Relaxed structures: Pb4Cd2S3Se3

One point defect at a time was put into Pb4Cd2S3Se3: Cd vacancy; Pb interstitial; H interstitial. The perfect cell has 36 atoms. Its lattice was held, and the atoms relaxed.

Pb4Cd2S3Se3 (C2/m), relaxed in PBEsol:
{"group": "C2/m", "cell": {"a": 7.205, "b": 12.357, "c": 7.208, "beta": 110.74}, "sites": [["Cd", "4i", 0.2446, 0.5, 0.7371], ["Pb", "8j", 0.2477, 0.1674, 0.7413], ["S", "2c", 0, 0, 0.5], ["S", "4h", 0, 0.3532, 0.5], ["Se", "2b", 0, 0.5, 0], ["Se", "4g", 0, 0.1494, 0]]}

A neutral Cd vacancy in Pb4Cd2S3Se3 (C2/m), 36-atom cell, relaxed in PBEsol:
35
Lattice="1.1255 -6.1785 6.7286 1.1255 6.1785 6.7286 -9.6817 0 6.8484" pbc="T T T"
S -1.304 0 3.413
Cd -3.56 0 4.949
Pb -0.02 -2.064 5
Pb -0.02 2.064 5
Se -2.551 -1.916 6.729
Se -2.551 1.916 6.729
Se 1.105 -4.325 6.751
Se 0.901 0 6.842
Se 1.105 4.325 6.751
Se -6.133 0 6.85
Pb -1.277 -4.085 8.485
Cd -1.266 0 8.507
Pb -1.277 4.085 8.485
Pb -4.921 -2.085 8.551
Cd -8.351 0 8.586
Pb -4.921 2.085 8.551
S -3.406 0 9.996
S -7.454 -1.991 10.109
S -7.454 1.991 10.109
S -3.734 -4.361 10.18
S -0.112 -1.89 10.186
S -0.112 1.89 10.186
S -3.734 4.361 10.18
Cd 1.141 0 11.634
Pb -6.119 -4.058 11.806
Pb -2.555 -2.044 11.751
Pb -2.555 2.044 11.751
Pb -6.119 4.058 11.806
Se -1.356 0 13.501
Se -4.921 -1.92 13.644
Se -4.921 1.92 13.644
Cd -3.66 0 15.232
Pb -7.355 -2.072 15.282
Pb -7.355 2.072 15.282
S -6.268 0 16.989

A neutral Pb interstitial in Pb4Cd2S3Se3 (C2/m), 36-atom cell, relaxed in PBEsol:
37
Lattice="1.1255 -6.1785 6.7286 1.1255 6.1785 6.7286 -9.6817 0 6.8484" pbc="T T T"
S -1.175 -0.05 3.504
Pb 0.074 -2.127 5.038
Cd -3.487 -0.05 5.001
Pb 0.074 2.027 5.038
Se -2.405 -1.898 6.844
Se -2.405 1.797 6.844
Se -5.946 -0.05 6.874
Cd -0.829 -0.05 7.986
Pb -1.228 -4.219 8.55
Pb -4.823 -2.124 8.639
Cd -8.233 -0.05 8.647
Pb -4.823 2.024 8.639
Pb -1.228 4.119 8.55
S -0.083 -2.099 10.106
S -0.083 1.999 10.106
S -3.639 -4.446 10.189
S -3.639 4.346 10.189
S -7.221 -1.873 10.297
S -3.943 -0.05 10.318
S -7.221 1.773 10.297
Cd -1.477 -0.05 10.678
Pb -6.002 -4.14 11.901
Cd -6.033 -0.05 11.865
Pb 1.433 -0.05 11.875
Pb -6.002 4.04 11.901
Pb -2.682 -2.458 12.002
Pb -2.682 2.358 12.002
Se -1.383 -0.05 13.476
Se -8.237 -0.05 13.586
Se -4.94 -1.895 13.694
Se -4.94 1.794 13.694
Se -8.36 -4.264 13.8
Se -8.36 4.164 13.8
Cd -3.649 -0.05 15.31
Pb -7.246 -2.131 15.488
Pb -7.246 2.03 15.488
S -5.957 -0.05 17.013

A neutral H interstitial in Pb4Cd2S3Se3 (C2/m), 36-atom cell, relaxed in PBEsol:
37
Lattice="1.1255 -6.1785 6.7286 1.1255 6.1785 6.7286 -9.6817 0 6.8484" pbc="T T T"
H -0.387 0 2.541
S -1.377 0 3.524
Pb 0.031 -2.145 5.009
Pb 0.031 2.145 5.009
Cd -3.803 0 5.07
Se -2.436 -1.833 6.723
Se -6 0 6.744
Se -2.436 1.833 6.723
Cd -8.112 0 8.393
Cd -1.153 0 8.446
Pb -1.307 -4.022 8.463
Pb -4.834 -2.104 8.525
Pb -4.834 2.104 8.525
Pb -1.307 4.022 8.463
S -3.709 -4.355 10.136
S -0.095 -1.816 10.107
S -3.708 0 10.137
S -0.095 1.816 10.107
S -3.709 4.355 10.136
S -7.286 -1.811 10.168
S -7.286 1.81 10.168
Cd 1.17 0 11.64
Pb -2.477 -2.046 11.741
Cd -6.029 0 11.716
Pb -2.477 2.046 11.741
Pb -6.114 -4.075 11.759
Pb -6.114 4.075 11.759
Se -4.93 -1.857 13.53
Se -8.523 0 13.542
Se -1.295 0 13.494
Se -4.93 1.857 13.53
Se -8.531 -4.356 13.627
Se -8.531 4.356 13.627
Cd -3.628 0 15.188
Pb -7.332 -2.057 15.281
Pb -7.332 2.057 15.281
S -6.205 0 16.959
